Crystal record: Nb3CN2 (C2/m)

Nb3CN2 was built from Mo3CN2 (C2/m; itself made from MoN by substitution) by replacing Mo by Nb.

We optimised the atoms and lattice with plane-wave PBEsol in VASP, keeping the symmetry. For comparison we relaxed it with the machine-learned potential PET-OMAD-S.

Computing times, on virtual CPUs of a shared server
Method | k-points | One run
PBEsol (VASP) | 11×11×5 | 3.2 min on 8 CPUs
revTPSS (VASP) | 11×11×5 | 4.8 min on 12 CPUs
PET-OMAD-S | n/a | under 1 s on 1 CPU
One run is the wall time to compute the 12-atom cell from scratch, at fixed geometry with those k-points, plus any analysis of its bands, orbitals and charges, which differs between methods.

The density of states is a broadened average over interpolated bands, and can be 20% or more from the value at the Fermi level itself. The formation energy's elemental references include diamond-cubic C.

The crystal is monoclinic (C2/m). Its primitive cell in POSCAR format:
Nb3CN2
1.0
-2.9622 0 0
1.4811 2.6379 -5.7203
0 -7.6987 -0.0722
C N Nb
2 4 6
Direct
0.5276 0.0552 0.3049
0.4724 0.9448 0.6951
0.8063 0.6126 0.3576
0.8622 0.7243 0.9699
0.1378 0.2757 0.0301
0.1937 0.3874 0.6424
0.1674 0.3349 0.335
0 0 0.5
0.5 0 0
0.3329 0.6658 0.1643
0.8326 0.6651 0.665
0.6671 0.3342 0.8357

At 0 K, PET-OMAD-S finds no imaginary vibration in a supercell of 24 atoms.

Property | Method and value
Formation energy (eV/atom) | PBEsol gives −0.892, PET-OMAD-S gives −0.897
Volume per atom (Å³) | PBEsol gives 10.92, PET-OMAD-S gives 10.91
Bulk modulus (GPa) | PET-OMAD-S gives 301
Density of states within 0.4 eV of E_F (states/eV per atom) | PBEsol gives 0.43

It has no band gap in PBEsol, and the states at the Fermi level are mainly Nb d.